Relaxed structures: TiHf2VO8

Biaxial strain was applied to TiHf2VO8 in the (100) plane. Positive strain is tensile. Indices refer to the conventional cell of the ordered crystal (C222). On the tetragonal axes of the simpler crystal in which Ti and V aren't told apart, (100) is of the type {110}. The atoms and the rest of the lattice relaxed, so that the only stress is the imposed one.

TiHf2VO8 (C222), -2% biaxial strain in the (100) plane, spin-polarized, relaxed in r2SCAN (doubtful: the cells may be in different spin or electronic states, so their differences needn't come from the stated change):
{"group": "C222", "cell": {"a": 5.594, "b": 9.836, "c": 5.392}, "sites": [["Hf", "4k", 0.25, 0.25, 0.752], ["O", "4g", 0, 0.1973, 0], ["O", "4h", 0, 0.3032, 0.5], ["O", "8l", 0.2486, 0.032, 0.7539], ["Ti", "2c", 0, 0.5, 0.5], ["V", "2a", 0, 0, 0]]}

TiHf2VO8 (C222), -2% biaxial strain in the (100) plane, spin-polarized, relaxed in PBEsol:
{"group": "C222", "cell": {"a": 5.592, "b": 9.805, "c": 5.356}, "sites": [["Hf", "4k", 0.25, 0.25, 0.7512], ["O", "4g", 0, 0.1957, 0], ["O", "4h", 0, 0.3026, 0.5], ["O", "8l", 0.2472, 0.0323, 0.7529], ["Ti", "2c", 0, 0.5, 0.5], ["V", "2a", 0, 0, 0]]}

TiHf2VO8 (C222), -1% biaxial strain in the (100) plane, spin-polarized, relaxed in r2SCAN (doubtful: the cells may be in different spin or electronic states, so their differences needn't come from the stated change):
{"group": "C222", "cell": {"a": 5.532, "b": 9.937, "c": 5.447}, "sites": [["Hf", "4k", 0.25, 0.25, 0.752], ["O", "4g", 0, 0.1961, 0], ["O", "4h", 0, 0.3043, 0.5], ["O", "8l", 0.2488, 0.0333, 0.7541], ["Ti", "2c", 0, 0.5, 0.5], ["V", "2a", 0, 0, 0]]}

TiHf2VO8 (C222), -1% biaxial strain in the (100) plane, spin-polarized, relaxed in PBEsol:
{"group": "C222", "cell": {"a": 5.527, "b": 9.905, "c": 5.411}, "sites": [["Hf", "4k", 0.25, 0.25, 0.7512], ["O", "4g", 0, 0.1946, 0], ["O", "4h", 0, 0.3038, 0.5], ["O", "8l", 0.2472, 0.0335, 0.7531], ["Ti", "2c", 0, 0.5, 0.5], ["V", "2a", 0, 0, 0]]}

TiHf2VO8 (C222), +1% biaxial strain in the (100) plane, spin-polarized, relaxed in r2SCAN:
{"group": "C222", "cell": {"a": 5.391, "b": 10.137, "c": 5.557}, "sites": [["Hf", "4k", 0.25, 0.25, 0.7518], ["O", "4g", 0, 0.194, 0], ["O", "4h", 0, 0.3066, 0.5], ["O", "8l", 0.2463, 0.0358, 0.7515], ["Ti", "2c", 0, 0.5, 0.5], ["V", "2a", 0, 0, 0]]}

TiHf2VO8 (C222), +1% biaxial strain in the (100) plane, spin-polarized, relaxed in PBEsol:
{"group": "C222", "cell": {"a": 5.397, "b": 10.105, "c": 5.52}, "sites": [["Hf", "4k", 0.25, 0.25, 0.7512], ["O", "4g", 0, 0.1926, 0], ["O", "4h", 0, 0.306, 0.5], ["O", "8l", 0.2473, 0.036, 0.7534], ["Ti", "2c", 0, 0.5, 0.5], ["V", "2a", 0, 0, 0]]}

TiHf2VO8 (C222), +2% biaxial strain in the (100) plane, spin-polarized, relaxed in r2SCAN:
{"group": "C222", "cell": {"a": 5.328, "b": 10.238, "c": 5.612}, "sites": [["Hf", "4k", 0.25, 0.25, 0.7518], ["O", "4g", 0, 0.1931, 0], ["O", "4h", 0, 0.3076, 0.5], ["O", "8l", 0.2463, 0.037, 0.7516], ["Ti", "2c", 0, 0.5, 0.5], ["V", "2a", 0, 0, 0]]}

TiHf2VO8 (C222), +2% biaxial strain in the (100) plane, spin-polarized, relaxed in PBEsol:
{"group": "C222", "cell": {"a": 5.333, "b": 10.205, "c": 5.574}, "sites": [["Hf", "4k", 0.25, 0.25, 0.7513], ["O", "4g", 0, 0.1917, 0], ["O", "4h", 0, 0.3071, 0.5], ["O", "8l", 0.2473, 0.0372, 0.7534], ["Ti", "2c", 0, 0.5, 0.5], ["V", "2a", 0, 0, 0]]}

TiHf2VO8 (C222), +2% biaxial strain in the (100) plane, other dimensions held, spin-polarized, relaxed in r2SCAN:
{"group": "C222", "cell": {"a": 5.454, "b": 10.238, "c": 5.612}, "sites": [["Hf", "4k", 0.25, 0.25, 0.752], ["O", "4g", 0, 0.1938, 0], ["O", "4h", 0, 0.3072, 0.5], ["O", "8l", 0.2462, 0.0372, 0.7516], ["Ti", "2c", 0, 0.5, 0.5], ["V", "2a", 0, 0, 0]]}

TiHf2VO8 (C222), +2% biaxial strain in the (100) plane, other dimensions held, spin-polarized, relaxed in PBEsol:
{"group": "C222", "cell": {"a": 5.462, "b": 10.205, "c": 5.574}, "sites": [["Hf", "4k", 0.25, 0.25, 0.7513], ["O", "4g", 0, 0.1924, 0], ["O", "4h", 0, 0.3067, 0.5], ["O", "8l", 0.2472, 0.0374, 0.7534], ["Ti", "2c", 0, 0.5, 0.5], ["V", "2a", 0, 0, 0]]}
